Relaxed structures: BaAu2SnSb

Films of BaAu2SnSb with (100) faces were cut to different thicknesses. Each has the bulk's composition, and bare surfaces. Indices refer to the conventional cell of the ordered crystal (I-4m2). The in-plane lattice was held at the bulk's, and all atoms relaxed.

BaAu2SnSb (I-4m2), relaxed in PBEsol:
{"group": "I-4m2", "cell": {"a": 4.738, "c": 11.598}, "sites": [["Au", "4e", 0, 0, 0.3829], ["Ba", "2a", 0, 0, 0], ["Sb", "2d", 0, 0.5, 0.75], ["Sn", "2c", 0, 0.5, 0.25]]}

BaAu2SnSb (I-4m2), relaxed in r2SCAN+D3(BJ)-ATM:
{"group": "I-4m2", "cell": {"a": 4.762, "c": 11.687}, "sites": [["Au", "4e", 0, 0, 0.3829], ["Ba", "2a", 0, 0, 0], ["Sb", "2d", 0, 0.5, 0.75], ["Sn", "2c", 0, 0.5, 0.25]]}

The (100) surface of BaAu2SnSb (I-4m2), 4.7 Å film, relaxed in r2SCAN:
10
Lattice="4.7855 0 0 0 11.737 0 0 0 15.3587" pbc="T T F"
Sn 0 2.719 6.35
Sb 0 9.044 6.432
Ba 2.393 5.882 6.527
Au 2.393 1.362 6.889
Au 2.393 10.336 6.9
Au 0 4.468 8.458
Au 0 7.23 8.469
Ba 0 0.014 8.831
Sb 2.393 3.175 8.927
Sn 2.393 8.587 9.009

The (100) surface of BaAu2SnSb (I-4m2), 4.7 Å film, relaxed in PBEsol:
10
Lattice="4.7375 0 0 0 11.5993 0 0 0 15.3587" pbc="T T F"
Sn 0 2.721 6.34
Sb 0 8.904 6.444
Ba 2.369 5.82 6.57
Au 2.369 1.342 6.848
Au 2.369 10.211 6.879
Au 0 4.412 8.479
Au 0 7.141 8.511
Ba 0 0.021 8.788
Sb 2.369 3.104 8.915
Sn 2.369 8.521 9.019

The (100) surface of BaAu2SnSb (I-4m2), 4.7 Å film, relaxed in r2SCAN+D3(BJ)-ATM:
10
Lattice="4.7622 0 0 0 11.687 0 0 0 15.3587" pbc="T T F"
Sn 0 2.715 6.343
Sb 0 8.997 6.42
Ba 2.381 5.858 6.519
Au 2.381 1.358 6.88
Au 2.381 10.289 6.888
Au 0 4.446 8.471
Au 0 7.202 8.478
Ba 0 0.015 8.84
Sb 2.381 3.153 8.939
Sn 2.381 8.558 9.016

The (100) surface of BaAu2SnSb (I-4m2), 7.1 Å film, relaxed in r2SCAN:
15
Lattice="4.7855 0 0 0 11.737 0 0 0 17.7174" pbc="T T F"
Sb 0 8.791 6.236
Au 2.393 10.218 6.471
Sn 0 2.672 6.583
Ba 2.393 6.082 6.582
Au 2.393 1.235 6.829
Sb 2.393 3.192 8.859
Au 0 4.735 8.859
Au 0 7.573 8.859
Sn 2.393 8.893 8.859
Ba 0 11.507 8.859
Au 2.393 1.235 10.888
Sn 0 2.672 11.134
Ba 2.393 6.082 11.135
Au 2.393 10.218 11.247
Sb 0 8.791 11.482

The (100) surface of BaAu2SnSb (I-4m2), 7.1 Å film, relaxed in PBEsol:
15
Lattice="4.7375 0 0 0 11.5993 0 0 0 17.7174" pbc="T T F"
Sb 0 8.686 6.269
Au 2.369 10.101 6.475
Sn 0 2.664 6.619
Ba 2.369 6.018 6.633
Au 2.369 1.208 6.839
Sb 2.369 3.128 8.859
Au 0 4.671 8.859
Au 0 7.463 8.859
Sn 2.369 8.803 8.859
Ba 0 11.376 8.859
Au 2.369 1.208 10.879
Sn 0 2.664 11.098
Ba 2.369 6.018 11.084
Au 2.369 10.101 11.243
Sb 0 8.686 11.448

The (100) surface of BaAu2SnSb (I-4m2), 7.1 Å film, relaxed in r2SCAN+D3(BJ)-ATM:
15
Lattice="4.7622 0 0 0 11.687 0 0 0 17.7174" pbc="T T F"
Sb 0 8.747 6.245
Au 2.381 10.18 6.472
Sn 0 2.672 6.568
Ba 2.381 6.041 6.579
Au 2.381 1.238 6.818
Sb 2.381 3.169 8.859
Au 0 4.708 8.859
Au 0 7.531 8.859
Sn 2.381 8.862 8.859
Ba 0 11.473 8.859
Au 2.381 1.238 10.9
Sn 0 2.672 11.149
Ba 2.381 6.041 11.138
Au 2.381 10.18 11.245
Sb 0 8.747 11.473

The (100) surface of BaAu2SnSb (I-4m2), 9.4 Å film, relaxed in r2SCAN:
20
Lattice="4.7855 0 0 0 11.737 0 0 0 20.0761" pbc="T T F"
Sb 0 8.854 6.445
Sn 0 2.741 6.476
Au 2.393 10.181 6.621
Au 2.393 1.18 6.704
Ba 2.393 6.034 6.665
Sb 2.393 3.067 8.702
Au 0 4.652 8.747
Ba 0 11.639 8.844
Au 0 7.406 8.911
Sn 2.393 8.801 8.996
Sn 0 2.932 11.08
Au 2.393 1.537 11.165
Ba 2.393 5.77 11.232
Au 2.393 10.52 11.329
Sb 0 8.936 11.374
Ba 0 0.166 13.411
Au 0 7.048 13.372
Au 0 4.313 13.456
Sb 2.393 2.985 13.631
Sn 2.393 8.609 13.6

The (100) surface of BaAu2SnSb (I-4m2), 9.4 Å film, relaxed in PBEsol:
20
Lattice="4.7375 0 0 0 11.5993 0 0 0 20.0761" pbc="T T F"
Sn 0 2.712 6.493
Sb 0 8.744 6.486
Au 2.369 10.069 6.647
Au 2.369 1.175 6.726
Ba 2.369 5.979 6.71
Sb 2.369 3.03 8.728
Au 0 4.581 8.729
Au 0 7.302 8.928
Ba 0 11.501 8.853
Sn 2.369 8.704 9.02
Au 2.369 1.502 11.148
Sn 0 2.904 11.056
Ba 2.369 5.702 11.223
Sb 0 8.829 11.348
Au 2.369 10.381 11.347
Au 0 6.975 13.35
Ba 0 0.18 13.366
Au 0 4.269 13.429
Sb 2.369 2.944 13.59
Sn 2.369 8.512 13.583

The (100) surface of BaAu2SnSb (I-4m2), 9.4 Å film, relaxed in r2SCAN+D3(BJ)-ATM:
20
Lattice="4.7622 0 0 0 11.687 0 0 0 20.0761" pbc="T T F"
Sb 0 8.815 6.444
Sn 0 2.734 6.47
Au 2.381 10.147 6.626
Au 2.381 1.189 6.702
Ba 2.381 5.998 6.662
Sb 2.381 3.051 8.719
Au 0 4.621 8.758
Ba 0 11.598 8.85
Au 0 7.364 8.906
Sn 2.381 8.761 8.99
Sn 0 2.918 11.086
Au 2.381 1.521 11.17
Ba 2.381 5.754 11.226
Au 2.381 10.465 11.318
Sb 0 8.894 11.357
Ba 0 0.154 13.414
Au 0 4.303 13.45
Au 0 7.033 13.374
Sb 2.381 2.971 13.632
Sn 2.381 8.578 13.606
